Crystal record: Co2AgInAs7 (P21/m)

The starting structure is that of Ag3SnP7 (P21/m), with the Ag on one of its sites replaced by Co, P replaced by As, and Sn replaced by In.

Method
VASP relaxed the atoms and the lattice in PBE, with PBE PAW potentials (Co, As, Ag, In_d), a 520 eV cutoff, Gaussian smearing of 0.1 eV and 4×3×4 k-points along the computed cell's own vectors. The spins are collinear and spin–orbit coupling is left out, so no moment has an orbital part. An atom's moment is the part within a sphere round it, so the atoms' moments needn't add up to the cell's.

Computing times, on virtual CPUs of a shared server
Method | k-points | Work | Runs | Total CPU time
PBE (VASP) | 4×3×4 | 1 cell of 22 atoms, relaxed | 5 | 4.4 h
A total includes any relaxation, mostly from another method's geometry, and further runs for band edges, spin states, other properties or references, whose cells and meshes can differ.

The PBE formation energy is against the pure elements, each relaxed by the same method, and has no fitted corrections. In a test on known compounds, such values lay typically 0.05 eV per atom from measured enthalpies, and over 0.18 in one case of ten.

Structure
The crystal is monoclinic, P21/m (No. 11), with a = 6.765 Å, b = 10.445 Å, c = 6.771 Å, β = 109.3°. These and the sites are of the conventional cell, and the computed one has 22 atoms.

Element | Site | Position | Spin moment in PBE (μB)
Co | 4f | 0.6892, 0.1356, 0.3083 | 0.00
As | 4f | 0.1895, 0.0476, 0.8104 | 0.00
As | 4f | 0.3395, 0.1025, 0.2050 | 0.00
As | 4f | 0.2055, 0.5938, 0.3448 | 0.00
As | 2e | 0.2979, 1/4, 0.6775 | 0.00
Ag | 2e | 0.0503, 1/4, 0.2915 | 0.00
In | 2e | 0.3087, 3/4, 0.0511 | 0.00

Results
Property | Method and value
Net spin moment of the 22-atom cell | PBE gives 0.00 μB
Formation energy | PBE gives 0.054 eV/atom
Volume | PBE gives 20.52 Å³ per atom

In PBE the state given has no atom with a moment of 0.1 μB or more, and no gap or one of under 0.1 eV. Its spins started with sizes of 2.5 μB on Co. The crystal was first relaxed from a start with parallel spins, and two other patterns of signs were then tried at that geometry. Both ended with much the same moments as the first. An order that wasn't tried may lie lower. The relaxation kept the symmetry of the atoms and their starting spins. Any distortions of under 0.02 Å were then averaged out.

As the formation energy is positive, the crystal is unstable against its elements in this method.